Relaxed structures: InGa5As6

One point defect at a time was put into InGa5As6: Ga vacancy (site 1 of 3); As vacancy (site 3 of 4); As interstitial. The perfect cell has 24 atoms. Its lattice was held, and the atoms relaxed.

InGa5As6 (Pmm2), relaxed in PBEsol (GPAW):
{"group": "Pmm2", "cell": {"a": 4.067, "b": 12.228, "c": 5.744}, "sites": [["As", "1b", 0, 0.5, 0.7796], ["As", "1c", 0.5, 0, 0.2452], ["As", "2g", 0, 0.1643, 0.745], ["As", "2h", 0.5, 0.3237, 0.2437], ["Ga", "1a", 0, 0, 0.998], ["Ga", "2g", 0, 0.3271, 0.0008], ["Ga", "2h", 0.5, 0.1625, 0.4988], ["In", "1d", 0.5, 0.5, 0.5007]]}

A neutral Ga vacancy (site 1 of 3) in InGa5As6 (Pmm2), 24-atom cell, relaxed in PBEsol (GPAW):
{"group": "Amm2", "cell": {"a": 12.228, "b": 8.134, "c": 11.488}, "sites": [["As", "2b", 0.5, 0, 0.1053], ["As", "2b", 0.5, 0, 0.6096], ["As", "4c", 0.1358, 0, 0.1168], ["As", "4c", 0.1609, 0, 0.6303], ["As", "4d", 0, 0.2303, 0.8916], ["As", "8f", 0.3196, 0.2482, 0.376], ["Ga", "2a", 0, 0, 0.4956], ["Ga", "4c", 0.3148, 0, 0.0006], ["Ga", "4c", 0.3237, 0, 0.5013], ["Ga", "8f", 0.1526, 0.2444, 0.2506], ["In", "4e", 0.5, 0.2484, 0.2504]]}

A neutral As vacancy (site 3 of 4) in InGa5As6 (Pmm2), 24-atom cell, relaxed in PBEsol (GPAW):
23
Lattice="-4.0671 0 -5.7441 4.0671 0 -5.7441 0 -12.2283 0" pbc="T T T"
Ga 0.055 -4.25 -11.313
Ga -2.034 -2.046 -8.581
In -2.034 -6.163 -8.465
Ga 2.034 -1.906 -8.363
As 0.01 -10.243 -7.215
As 0.228 -6.097 -7.179
As -0.067 -2.168 -7.058
Ga 0.039 -8.19 -5.806
Ga 0.023 -0.037 -5.742
Ga 4.044 -0.037 -5.742
Ga -0.055 -4.25 -5.569
As -2.034 -8.082 -4.423
As 2.034 -8.258 -4.338
As 2.034 -4.036 -4.262
As -2.034 -0.027 -4.309
As 2.034 -0.04 -4.286
In -2.034 -5.443 -3.535
Ga 2.034 -10.236 -2.884
Ga -2.034 -10.128 -2.925
As -0.01 -10.243 -1.471
As -0.228 -6.097 -1.435
As 0.067 -2.168 -1.314
Ga -0.039 -8.19 -0.062

A neutral As interstitial in InGa5As6 (Pmm2), 24-atom cell, relaxed in PBEsol (GPAW):
25
Lattice="-4.0671 0 -5.7441 4.0671 0 -5.7441 0 -12.2283 0" pbc="T T T"
Ga -0.085 -12.025 -11.363
Ga -0.007 -8.296 -11.406
Ga 1.9 -1.905 -8.752
Ga -1.902 -1.921 -8.715
In -2.007 -6.068 -8.635
In 2.024 -6.045 -8.628
Ga 2.026 -10.112 -8.51
As -0.041 -10.153 -7.179
As 0.041 -1.961 -7.191
As 0.002 -6.083 -7.007
As -3.028 -1.773 -6.37
Ga 3.934 -4.288 -5.862
Ga -0.09 -12.16 -5.751
Ga -0.044 -8.176 -5.71
Ga -0.092 -3.984 -5.744
As -2.21 -3.948 -4.458
As 2.003 -3.931 -4.418
As 1.924 -12.128 -4.308
As -2.054 -8.225 -4.299
As 2.003 -8.236 -4.336
As -2.051 -12.038 -4.242
Ga 1.999 -10.167 -2.837
As -0.175 -3.051 -2.319
As -0.012 -10.176 -1.427
As 0.008 -6.353 -1.348
